Computed properties of KBiHf2O6 (Amm2)

This crystal was built from KLaHf2O6 (Cm; itself made from BaTiO3 by substitution) by replacing La by Bi.

Method
The geometry is from PBEsol (VASP, 520 eV cutoff) under symmetry constraints. Single-point runs followed with the hybrid HSE06@PBE (GPAW). Values from the machine-learned potential MACE-MPA-0 follow a separate relaxation.

Computing times, on virtual CPUs of a shared server
Method | k-points | One run
PBEsol (VASP) | 6×6×3 | not given
r2SCAN+rVV10 (VASP) | 6×6×3 | not given
HSE06@PBE (GPAW) | 4×4×2 | 3.2 min on 4 CPUs
MACE-MPA-0 | n/a | under 1 s on 1 CPU
One run is the wall time to compute the 10-atom cell from scratch, at fixed geometry with those k-points, plus any analysis of its bands, orbitals and charges, which differs between methods.

A machine-learned potential finds that this structure, once disturbed, distorts and gains at least 5 meV per atom. Spin-orbit coupling is left out of the properties listed below, though the crystal holds Bi. In PBEsol, the conduction edge lies off the points of symmetry and was only roughly located, which at times puts the electron mass 10% or more off.

Structure
The crystal is orthorhombic (Amm2). Its primitive cell in POSCAR format:
KBiHf2O6
1.0
2.9448 -2.8744 0.0059
2.9448 2.8744 0.0059
-0.0165 0 8.2229
O K Bi Hf
6 1 1 2
Direct
0.0124 0.542 0.271
0.542 0.0124 0.271
0.5401 0.5401 0.4971
0.0124 0.542 0.7232
0.542 0.0124 0.7232
0.5061 0.5061 0.9971
0.9956 0.9956 0.9971
0.9097 0.9097 0.4971
0.4988 0.4988 0.2418
0.4988 0.4988 0.7524

Properties
Property | Method and value
Band gap (eV) | PBEsol gives 3.52, HSE06@PBE gives 5.20
Formation energy (eV/atom) | PBEsol gives −2.795
Volume per atom (Å³) | PBEsol gives 13.92, MACE-MPA-0 gives 14.52
Bulk modulus (GPa) | MACE-MPA-0 gives 135
Harmonic-mean electron mass (m_e) | PBEsol gives 1.070

In PBEsol the gap is indirect; the valence edge is mainly O p; the conduction edge is mainly Bi p and Hf d.

Stability
At 0 K, MACE-MPA-0 finds it unstable, with imaginary vibration in a supercell of 40 atoms (down to 87i cm⁻¹).